Relaxed structures: ZrTiO4

Films of ZrTiO4 were cut with (001) or (100) faces. Each has the bulk's composition, and bare surfaces. Indices refer to the conventional cell of the ordered crystal (C2/m). The in-plane lattice was held at the bulk's, and all atoms relaxed.

The (001) surface of ZrTiO4 (C2/m), 13.0 Å film, relaxed in PBEsol (VASP):
24
Lattice="3.8543 0 0 -1.9271 6.3261 0 0 0 24.306" pbc="T T F"
O 0 1.84 6.489
O 1.927 4.328 6.613
O 0 5.97 6.759
Ti 0 0.098 6.996
Zr 0 3.783 7.068
O 0 0.188 8.784
O 0 3.654 9.01
Zr 1.927 6.289 10.716
Ti 0 3.703 10.826
O 1.927 4.16 10.888
O 0 5.826 11.216
O 0 1.927 11.301
O 0 3.829 13.005
O 1.927 6.257 13.09
O 1.927 1.597 13.418
Ti 0 2.053 13.48
Zr 0 5.794 13.59
O 0 2.103 15.296
O 0 5.569 15.522
Zr 0 1.974 17.238
Ti 0 5.658 17.31
O 1.927 6.113 17.547
O 1.927 1.428 17.693
O 0 3.917 17.817
